Relaxed structures: Sc5BiTe4

One point defect at a time was put into Sc5BiTe4: Bi-on-Sc antisite (site 2 of 3); Sc vacancy (site 3 of 3); N interstitial. The perfect cell has 30 atoms. Its lattice was held, and the atoms relaxed.

A neutral Bi-on-Sc antisite (site 2 of 3) in Sc5BiTe4 (Immm), 30-atom cell, relaxed in r2SCAN:
30
Lattice="4.1762 5.9161 0 -8.3524 5.9161 0 -2.0881 -2.9581 10.4495" pbc="T T T"
Sc -4.155 3.21 0.013
Sc -4.392 9.145 0.13
Sc 0.211 3.301 0.15
Bi 2.128 5.481 1.266
Te -2.061 2.988 2.082
Te -2.134 8.744 2.092
Sc -6.202 5.603 2.246
Sc -2.147 5.868 2.227
Te -6.275 8.416 2.32
Sc -4.135 2.932 4.152
Sc -0.065 2.97 4.215
Te 0.004 5.908 4.212
Sc -4.186 8.888 4.24
Te -0.034 -0.006 4.25
Te -4.146 5.886 4.309
Te -6.231 2.991 6.113
Sc -2.148 0.033 6.273
Te -2.074 2.995 6.31
Te 2.028 2.966 6.293
Sc -6.261 5.93 6.303
Sc -2.045 6 6.362
Sc -8.21 2.815 8.103
Sc -4.33 2.814 8.155
Te -8.363 5.878 8.327
Te -4.231 5.855 8.418
Te -4.109 -0.057 8.457
Sc 0.004 2.898 8.481
Bi -10.038 3.25 10.325
Bi -2.447 3.253 10.328
Bi -6.295 3.14 10.442

A neutral Bi-on-Sc antisite (site 2 of 3) in Sc5BiTe4 (Immm), 30-atom cell, relaxed in PBEsol:
30
Lattice="4.1184 5.8356 0 -8.2368 5.8356 0 -2.0592 -2.9178 10.3088" pbc="T T T"
Sc -4.088 3.231 0.012
Bi -4.16 6.07 -0.001
Sc 0.159 3.298 0.12
Sc -4.294 9.067 0.105
Bi 2.089 5.401 1.31
Te -2.024 2.868 2.041
Te -2.102 8.562 2.044
Sc -2.13 5.723 2.225
Te -6.204 8.266 2.225
Sc -6.093 5.459 2.275
Sc -4.069 2.911 4.07
Te 0.034 5.847 4.138
Sc -4.149 8.765 4.145
Te -0.053 0.015 4.172
Sc -0.064 2.952 4.159
Te -4.079 5.821 4.289
Te -6.15 3.006 6.005
Sc -2.111 0.096 6.21
Te -2.054 3.005 6.231
Te 2.002 2.976 6.203
Sc -6.189 5.923 6.23
Sc -1.988 5.969 6.299
Sc -8.094 2.712 7.983
Sc -4.283 2.696 8.037
Te -8.249 5.731 8.235
Sc -0.001 2.784 8.344
Te -4.175 5.712 8.317
Te -4.037 -0.122 8.367
Bi -9.895 3.239 10.202
Bi -2.414 3.26 10.186

A neutral Sc vacancy (site 3 of 3) in Sc5BiTe4 (Immm), 30-atom cell, relaxed in r2SCAN:
29
Lattice="4.1762 5.9161 0 -8.3524 5.9161 0 -2.0881 -2.9581 10.4495" pbc="T T T"
Sc -4.159 2.958 0
Bi -4.176 5.916 0
Sc -4.193 8.874 0
Te -2.082 2.96 2.1
Te 2.082 2.956 2.1
Sc -6.286 5.925 2.1
Sc -2.067 5.907 2.1
Sc 2.088 5.916 2.117
Te -2.088 8.874 2.098
Te -0.022 0.008 4.212
Sc -4.181 2.931 4.187
Sc 0 2.958 4.202
Te -4.176 5.916 4.194
Te 0.022 5.909 4.212
Sc -4.171 8.901 4.187
Te -6.264 2.958 6.263
Te -2.098 2.952 6.256
Sc -6.301 5.908 6.266
Sc -2.051 5.924 6.266
Te -6.254 8.881 6.256
Te -4.159 -0.007 8.341
Te -0.017 0.007 8.341
Sc -4.175 2.937 8.345
Sc -8.354 2.979 8.345
Sc 0 2.958 8.316
Te -4.176 5.916 8.345
Sc -2.088 0 10.434
Bi -2.076 2.96 10.444
Bi 2.076 2.957 10.444

A neutral Sc vacancy (site 3 of 3) in Sc5BiTe4 (Immm), 30-atom cell, relaxed in PBEsol:
29
Lattice="4.1184 5.8356 0 -8.2368 5.8356 0 -2.0592 -2.9178 10.3088" pbc="T T T"
Bi -4.118 5.836 0.023
Te -2.059 8.753 2.042
Te -2.054 2.921 2.063
Te 2.054 2.914 2.063
Sc -6.217 5.84 2.121
Sc -2.02 5.831 2.121
Sc 2.059 5.836 2.108
Sc -4.128 2.899 4.113
Sc 0 2.918 4.133
Te -4.118 5.836 4.146
Sc -4.109 8.772 4.113
Te -0.057 0.005 4.203
Te 0.057 5.83 4.203
Te -6.178 2.918 6.167
Te -2.074 2.863 6.164
Te 2.074 2.973 6.164
Sc -2.038 5.814 6.189
Sc -6.199 5.857 6.189
Te -4.069 -0.005 8.197
Te -0.049 0.005 8.197
Sc -8.231 2.93 8.22
Sc -4.125 2.905 8.22
Sc 0 2.918 8.186
Te -4.118 5.836 8.242
Sc -6.142 0.001 10.286
Sc -2.059 0 10.297
Bi -2.049 2.92 10.306
Bi 2.049 2.915 10.306
Sc -6.213 5.834 10.286

A neutral N interstitial in Sc5BiTe4 (Immm), 30-atom cell, relaxed in r2SCAN:
31
Lattice="4.1762 5.9161 0 -8.3524 5.9161 0 -2.0881 -2.9581 10.4495" pbc="T T T"
Bi 0.019 5.947 0.065
Te -6.27 8.694 1.693
Sc -6.231 5.791 1.919
Sc -2.15 5.838 2.027
Te -2.054 2.91 2.117
Te -2.15 8.846 2.065
Sc 2.133 5.71 2.394
Sc -4.198 3.273 4.131
Sc 0.454 3.424 4.094
N 2.162 4.539 4.089
Te -4.227 6.168 4.114
Te -8.033 6.352 4.136
Sc -4.524 9.294 4.095
Te -0.28 6.263 4.163
Sc -2.032 -0.231 5.785
Te -2.036 2.904 6.112
Te -6.339 2.931 6.18
Sc -2.22 5.823 6.249
Sc -6.163 5.783 6.307
Te -6.268 8.703 6.502
Te -0.083 0.036 8.226
Te -4.165 0.06 8.156
Sc -4.113 3.023 8.273
Te -4.125 5.948 8.347
Sc -8.325 3.02 8.398
Sc -0.13 3.041 8.375
Sc -2.237 0.049 10.312
Bi -6.2 2.969 10.348
Sc -6.203 5.962 10.28
Sc -6.231 0.016 10.383
Bi 1.991 2.983 10.436

A neutral N interstitial in Sc5BiTe4 (Immm), 30-atom cell, relaxed in PBEsol:
31
Lattice="4.1184 5.8356 0 -8.2368 5.8356 0 -2.0592 -2.9178 10.3088" pbc="T T T"
Bi 0.006 5.881 0.073
Te -6.196 8.551 1.689
Sc -6.126 5.663 1.908
Sc -2.137 5.685 2.046
Te -2.113 8.672 2.044
Te -2.006 2.813 2.102
Sc 2.092 5.626 2.358
Sc -4.444 9.181 4.047
Sc -4.119 3.29 4.087
Sc 0.398 3.389 4.05
N 2.114 4.48 4.053
Te -4.182 6.145 4.062
Te -0.271 6.222 4.112
Te -7.924 6.266 4.083
Sc -2.013 -0.24 5.755
Te -1.978 2.796 6.001
Te -6.254 2.825 6.076
Sc -2.206 5.649 6.129
Sc -6.069 5.639 6.217
Te -6.19 8.542 6.401
Te -4.121 0.108 8.023
Te -0.075 0.079 8.117
Sc -4.036 3.046 8.101
Sc -0.141 3.057 8.243
Te -4.055 5.923 8.242
Sc -8.208 3.032 8.26
Sc -2.208 0.066 10.161
Bi -6.093 2.947 10.196
Sc -6.127 5.893 10.155
Sc -6.123 0.034 10.268
Bi 1.963 2.959 10.294
